Relaxed structures: GeSi6C

A uniaxial stress strained GeSi6C along [010]. Positive strain is tensile. Indices refer to the conventional cell of the ordered crystal (Pm). The atoms and the rest of the lattice relaxed, so that the only stress is the imposed one.

GeSi6C (Pm), +0.8% uniaxial strain along [010], relaxed in PBEsol (VASP):
{"group": "Pm", "cell": {"a": 6.049, "b": 3.653, "c": 6.367, "beta": 90.55}, "sites": [["C", "1b", 0.4382, 0.5, 0.6763], ["Ge", "1b", 0.5488, 0.5, 0.3733], ["Si", "1a", 0.0451, 0, 0.159], ["Si", "1a", 0.4299, 0, 0.1614], ["Si", "1a", 0.5417, 0, 0.7989], ["Si", "1a", 0.9374, 0, 0.8125], ["Si", "1b", 0.1187, 0.5, 0.6699], ["Si", "1b", 0.9403, 0.5, 0.3487]]}

GeSi6C (Pm), +1.6% uniaxial strain along [010], relaxed in PBEsol (VASP):
{"group": "Pm", "cell": {"a": 6.043, "b": 3.682, "c": 6.351, "beta": 90.59}, "sites": [["C", "1b", 0.4383, 0.5, 0.6766], ["Ge", "1b", 0.5484, 0.5, 0.3729], ["Si", "1a", 0.0446, 0, 0.1597], ["Si", "1a", 0.43, 0, 0.162], ["Si", "1a", 0.5418, 0, 0.7988], ["Si", "1a", 0.938, 0, 0.8117], ["Si", "1b", 0.1186, 0.5, 0.6704], ["Si", "1b", 0.9403, 0.5, 0.3479]]}

GeSi6C (Pm), +2.4% uniaxial strain along [010], relaxed in PBEsol (VASP):
{"group": "Pm", "cell": {"a": 6.038, "b": 3.711, "c": 6.336, "beta": 90.62}, "sites": [["C", "1b", 0.4384, 0.5, 0.6769], ["Ge", "1b", 0.5479, 0.5, 0.3725], ["Si", "1a", 0.0442, 0, 0.1604], ["Si", "1a", 0.4301, 0, 0.1625], ["Si", "1a", 0.5419, 0, 0.7987], ["Si", "1a", 0.9386, 0, 0.8109], ["Si", "1b", 0.1185, 0.5, 0.6709], ["Si", "1b", 0.9403, 0.5, 0.3471]]}

GeSi6C (Pm), +2.4% uniaxial strain along [010], other dimensions held, relaxed in PBEsol (VASP):
{"group": "Pm", "cell": {"a": 6.052, "b": 3.711, "c": 6.385, "beta": 90.56}, "sites": [["C", "1b", 0.4379, 0.5, 0.676], ["Ge", "1b", 0.548, 0.5, 0.3727], ["Si", "1a", 0.0444, 0, 0.1603], ["Si", "1a", 0.4303, 0, 0.1623], ["Si", "1a", 0.542, 0, 0.7988], ["Si", "1a", 0.9391, 0, 0.8123], ["Si", "1b", 0.1178, 0.5, 0.6702], ["Si", "1b", 0.9406, 0.5, 0.3474]]}
